Relaxed structures: Sc4Ir3Ag

Films of Sc4Ir3Ag with (11-20) faces were cut to different thicknesses. Each has the bulk's composition, and bare surfaces. Indices refer to the conventional cell of the ordered crystal (R-3m). On the cubic axes of the simpler crystal in which Ag and Ir aren't told apart, (11-20) is of the type {110}. The in-plane lattice was held at the bulk's, and all atoms relaxed.

The (11-20) surface of Sc4Ir3Ag (R-3m), 4.6 Å film, relaxed in r2SCAN:
16
Lattice="7.9995 0.0065 0 -2.6468 7.5079 0 0 0 15.2827" pbc="T T F"
Sc 4.07 2.956 6.44
Sc 1.283 4.558 6.44
Ag 4 0.003 6.453
Sc 6.789 1.026 6.474
Sc -1.436 6.488 6.474
Ir -1.323 3.754 6.703
Ir 1.438 1.876 6.796
Ir 3.914 5.638 6.796
Ir 5.238 1.884 8.487
Ir 0.115 5.63 8.487
Ir 0 0 8.58
Sc 2.606 0.804 8.843
Sc -0.113 2.734 8.809
Ag 2.676 3.757 8.83
Sc 5.465 4.78 8.809
Sc 2.746 6.71 8.843

The (11-20) surface of Sc4Ir3Ag (R-3m), 4.6 Å film, relaxed in PBEsol:
16
Lattice="7.9335 0.0033 0 -2.6279 7.4542 0 0 0 15.2827" pbc="T T F"
Sc 4.033 2.931 6.43
Sc 1.273 4.527 6.43
Ag 3.967 0.002 6.493
Sc 6.73 1.014 6.471
Sc -1.424 6.444 6.471
Ir -1.314 3.727 6.719
Ir 1.424 1.863 6.809
Ir 3.882 5.594 6.809
Ir 5.196 1.867 8.474
Ir 0.11 5.59 8.474
Ir 0 0 8.564
Sc -0.11 2.716 8.811
Ag 2.653 3.729 8.789
Sc 5.416 4.741 8.811
Sc 2.587 0.8 8.853
Sc 2.719 6.658 8.853

The (11-20) surface of Sc4Ir3Ag (R-3m), 6.8 Å film, relaxed in r2SCAN:
24
Lattice="7.9995 0.0065 0 -2.6468 7.5079 0 0 0 17.5654" pbc="T T F"
Ag 4 0.003 6.421
Sc 4.099 2.979 6.386
Sc 1.254 4.536 6.386
Sc 6.811 1.044 6.522
Sc -1.458 6.47 6.522
Ir 1.456 1.847 6.668
Ir -1.323 3.754 6.666
Ir 3.896 5.668 6.668
Ir 0 0 8.783
Sc 2.662 0.905 8.783
Ir 5.341 1.89 8.783
Sc 0.012 2.795 8.783
Ag 2.676 3.757 8.783
Sc 5.341 4.72 8.783
Ir 0.012 5.625 8.783
Sc 2.691 6.609 8.783
Ir 1.456 1.847 10.897
Ir -1.323 3.754 10.899
Ir 3.896 5.668 10.897
Sc 6.811 1.044 11.044
Sc -1.458 6.47 11.044
Ag 4 0.003 11.145
Sc 4.099 2.979 11.179
Sc 1.254 4.536 11.179

The (11-20) surface of Sc4Ir3Ag (R-3m), 6.8 Å film, relaxed in PBEsol:
24
Lattice="7.9335 0.0033 0 -2.6279 7.4542 0 0 0 17.5654" pbc="T T F"
Sc 4.062 2.948 6.403
Sc 1.244 4.509 6.403
Ag 3.967 0.002 6.452
Sc 6.751 1.029 6.531
Sc -1.445 6.428 6.531
Ir 1.44 1.834 6.685
Ir -1.314 3.727 6.682
Ir 3.866 5.624 6.685
Ir 0 0 8.783
Sc 2.643 0.896 8.783
Ir 5.299 1.875 8.783
Sc 0.011 2.773 8.783
Ag 2.653 3.729 8.783
Sc 5.295 4.684 8.783
Ir 0.006 5.582 8.783
Sc 2.662 6.561 8.783
Ir 1.44 1.834 10.88
Ir -1.314 3.727 10.883
Ir 3.866 5.624 10.88
Sc 6.751 1.029 11.034
Sc -1.445 6.428 11.034
Ag 3.967 0.002 11.113
Sc 4.062 2.948 11.163
Sc 1.244 4.509 11.163

The (11-20) surface of Sc4Ir3Ag (R-3m), 9.1 Å film, relaxed in r2SCAN:
32
Lattice="7.9995 0.0065 0 -2.6468 7.5079 0 0 0 19.8481" pbc="T T F"
Ag 4 0.003 6.437
Sc 4.092 2.959 6.371
Sc 1.26 4.555 6.371
Sc 6.797 1.032 6.502
Sc -1.445 6.482 6.502
Ir 1.412 1.866 6.685
Ir -1.323 3.754 6.686
Ir 3.941 5.648 6.685
Sc 2.632 0.911 8.742
Ir 5.317 1.881 8.724
Ir 0.036 5.633 8.724
Sc 2.72 6.603 8.742
Ir 0 0 8.758
Sc -0.023 2.797 8.809
Ag 2.676 3.757 8.753
Sc 5.375 4.717 8.809
Sc 6.699 0.963 11.039
Sc -1.346 6.551 11.039
Ag 4 0.003 11.095
Ir 1.359 1.879 11.124
Sc 4.044 2.85 11.106
Ir -1.323 3.754 11.09
Sc 1.309 4.665 11.106
Ir 3.993 5.635 11.124
Ir 0 0 13.162
Ir 5.265 1.894 13.163
Ir 0.088 5.62 13.163
Sc -0.121 2.728 13.346
Sc 5.474 4.786 13.346
Ag 2.676 3.757 13.411
Sc 2.584 0.801 13.477
Sc 2.769 6.713 13.477

The (11-20) surface of Sc4Ir3Ag (R-3m), 9.1 Å film, relaxed in PBEsol:
32
Lattice="7.9335 0.0033 0 -2.6279 7.4542 0 0 0 19.8481" pbc="T T F"
Sc 4.057 2.931 6.391
Sc 1.249 4.527 6.391
Ag 3.967 0.002 6.484
Sc 6.739 1.017 6.517
Sc -1.433 6.44 6.517
Ir 1.398 1.852 6.713
Ir -1.314 3.727 6.713
Ir 3.908 5.606 6.713
Ir 5.275 1.867 8.729
Ag 2.653 3.729 8.748
Ir 0.031 5.591 8.729
Ir 0 0 8.764
Sc 2.613 0.903 8.762
Sc -0.022 2.776 8.818
Sc 5.328 4.681 8.818
Sc 2.693 6.554 8.762
Sc 6.641 0.954 11.03
Sc -1.336 6.503 11.03
Ag 3.967 0.002 11.101
Ir 1.345 1.864 11.119
Sc 4.007 2.827 11.086
Ir -1.314 3.727 11.085
Sc 1.299 4.631 11.086
Ir 3.961 5.594 11.119
Ir 0 0 13.135
Ir 5.222 1.879 13.135
Ir 0.084 5.579 13.135
Sc -0.119 2.713 13.331
Sc 5.425 4.744 13.331
Ag 2.653 3.729 13.364
Sc 2.563 0.8 13.457
Sc 2.743 6.658 13.457

The (11-20) surface of Sc4Ir3Ag (R-3m), 11.4 Å film, relaxed in r2SCAN:
40
Lattice="7.9995 0.0065 0 -2.6468 7.5079 0 0 0 22.1308" pbc="T T F"
Ag 4 0.003 6.42
Sc 4.103 2.966 6.359
Sc 1.25 4.548 6.359
Sc 6.8 1.034 6.483
Sc -1.447 6.481 6.483
Ir 1.412 1.857 6.676
Ir -1.323 3.754 6.679
Ir 3.941 5.657 6.676
Sc 2.638 0.909 8.726
Sc 2.715 6.606 8.726
Ir 0 0 8.776
Ir 5.335 1.88 8.75
Sc -0.021 2.792 8.794
Ag 2.676 3.757 8.753
Sc 5.373 4.723 8.794
Ir 0.017 5.634 8.75
Ag 4 0.003 11.065
Sc 6.721 0.962 11.065
Ir 1.371 1.869 11.065
Sc 4.071 2.845 11.065
Ir -1.323 3.754 11.065
Sc 1.281 4.67 11.065
Ir 3.981 5.646 11.065
Sc -1.369 6.552 11.065
Sc -0.021 2.792 13.336
Sc 5.373 4.723 13.336
Ir 0 0 13.355
Sc 2.638 0.909 13.404
Ir 5.335 1.88 13.381
Ag 2.676 3.757 13.377
Ir 0.017 5.634 13.381
Sc 2.715 6.606 13.404
Ir 1.412 1.857 15.455
Ir -1.323 3.754 15.451
Ir 3.941 5.657 15.455
Sc 6.8 1.034 15.648
Sc -1.447 6.481 15.648
Ag 4 0.003 15.711
Sc 4.103 2.966 15.772
Sc 1.25 4.548 15.772

The (11-20) surface of Sc4Ir3Ag (R-3m), 11.4 Å film, relaxed in PBEsol:
40
Lattice="7.9335 0.0033 0 -2.6279 7.4542 0 0 0 22.1308" pbc="T T F"
Sc 4.064 2.937 6.392
Sc 1.241 4.52 6.392
Ag 3.967 0.002 6.471
Sc 6.74 1.02 6.511
Sc -1.435 6.438 6.511
Ir 1.399 1.844 6.709
Ir -1.314 3.727 6.712
Ir 3.907 5.614 6.709
Ir 0 0 8.79
Sc 2.618 0.901 8.75
Ir 5.293 1.865 8.766
Sc -0.019 2.772 8.811
Ag 2.653 3.729 8.764
Sc 5.325 4.686 8.811
Ir 0.013 5.592 8.766
Sc 2.687 6.556 8.75
Ag 3.967 0.002 11.065
Sc 6.664 0.953 11.065
Ir 1.358 1.854 11.065
Sc 4.035 2.822 11.065
Ir -1.314 3.727 11.065
Sc 1.271 4.635 11.065
Ir 3.947 5.604 11.065
Sc -1.358 6.505 11.065
Ir 0 0 13.341
Sc -0.019 2.772 13.32
Sc 5.325 4.686 13.32
Sc 2.618 0.901 13.381
Ir 5.293 1.865 13.364
Ag 2.653 3.729 13.367
Ir 0.013 5.592 13.364
Sc 2.687 6.556 13.381
Ir 1.399 1.844 15.421
Ir -1.314 3.727 15.419
Ir 3.907 5.614 15.421
Sc 6.74 1.02 15.62
Sc -1.435 6.438 15.62
Ag 3.967 0.002 15.66
Sc 4.064 2.937 15.739
Sc 1.241 4.52 15.739
